Relaxed structures: WMo3S8

In WMo3S8, one S atom in 24 (site 1 of 4) was replaced by O, Se or Bi. All runs used one cell of 36 atoms, in which the atoms and the lattice relaxed.

O substituting for S (site 1 of 4) in WMo3S8 (P-6m2), 1 in 24, relaxed in rVV10:
{"group": "P31m", "cell": {"a": 5.536, "c": 24.869}, "sites": [["Mo", "1a", 0, 0, 0.2495], ["Mo", "1a", 0, 0, 0.7502], ["Mo", "2b", "1/3", "2/3", 0.2496], ["Mo", "2b", "1/3", "2/3", 0.7505], ["Mo", "3c", 0, 0.6667, 0.4999], ["O", "1a", 0, 0, 0.9532], ["S", "1a", 0, 0, 0.065], ["S", "1a", 0, 0, 0.4363], ["S", "1a", 0, 0, 0.5636], ["S", "2b", "1/3", "2/3", 0.0606], ["S", "2b", "1/3", "2/3", 0.4363], ["S", "2b", "1/3", "2/3", 0.5636], ["S", "2b", "1/3", "2/3", 0.9337], ["S", "3c", 0, 0.6663, 0.1859], ["S", "3c", 0, 0.6663, 0.6868], ["S", "3c", 0, 0.6668, 0.3132], ["S", "3c", 0, 0.6676, 0.8141], ["W", "3c", 0, 0.6773, 0.998]]}

Se substituting for S (site 1 of 4) in WMo3S8 (P-6m2), 1 in 24, relaxed in rVV10:
{"group": "P31m", "cell": {"a": 5.578, "c": 24.956}, "sites": [["Mo", "1a", 0, 0, 0.251], ["Mo", "1a", 0, 0, 0.7485], ["Mo", "2b", "1/3", "2/3", 0.2509], ["Mo", "2b", "1/3", "2/3", 0.7483], ["Mo", "3c", 0, "2/3", 0.4997], ["S", "1a", 0, 0, 0.0642], ["S", "1a", 0, 0, 0.4365], ["S", "1a", 0, 0, 0.5627], ["S", "2b", "1/3", "2/3", 0.0656], ["S", "2b", "1/3", "2/3", 0.4365], ["S", "2b", "1/3", "2/3", 0.5628], ["S", "2b", "1/3", "2/3", 0.9384], ["S", "3c", 0, 0.666, 0.8115], ["S", "3c", 0, 0.6666, 0.314], ["S", "3c", 0, 0.6668, 0.1878], ["S", "3c", 0, 0.6669, 0.6853], ["Se", "1a", 0, 0, 0.9315], ["W", "3c", 0, 0.6636, 0.0018]]}

Bi substituting for S (site 1 of 4) in WMo3S8 (P-6m2), 1 in 24, spin-polarized, relaxed in rVV10:
{"group": "P31m", "cell": {"a": 5.578, "c": 25.353}, "sites": [["Bi", "1a", 0, 0, 0.9204], ["Mo", "1a", 0, 0, 0.253], ["Mo", "1a", 0, 0, 0.7429], ["Mo", "2b", "1/3", "2/3", 0.2529], ["Mo", "2b", "1/3", "2/3", 0.7424], ["Mo", "3c", 0, 0.6667, 0.4978], ["S", "1a", 0, 0, 0.0699], ["S", "1a", 0, 0, 0.4356], ["S", "1a", 0, 0, 0.5599], ["S", "2b", "1/3", "2/3", 0.0726], ["S", "2b", "1/3", "2/3", 0.4356], ["S", "2b", "1/3", "2/3", 0.5599], ["S", "2b", "1/3", "2/3", 0.9474], ["S", "3c", 0, 0.6649, 0.8048], ["S", "3c", 0, 0.6666, 0.315], ["S", "3c", 0, 0.6669, 0.1909], ["S", "3c", 0, 0.6673, 0.6804], ["W", "3c", 0, 0.6633, 0.01]]}
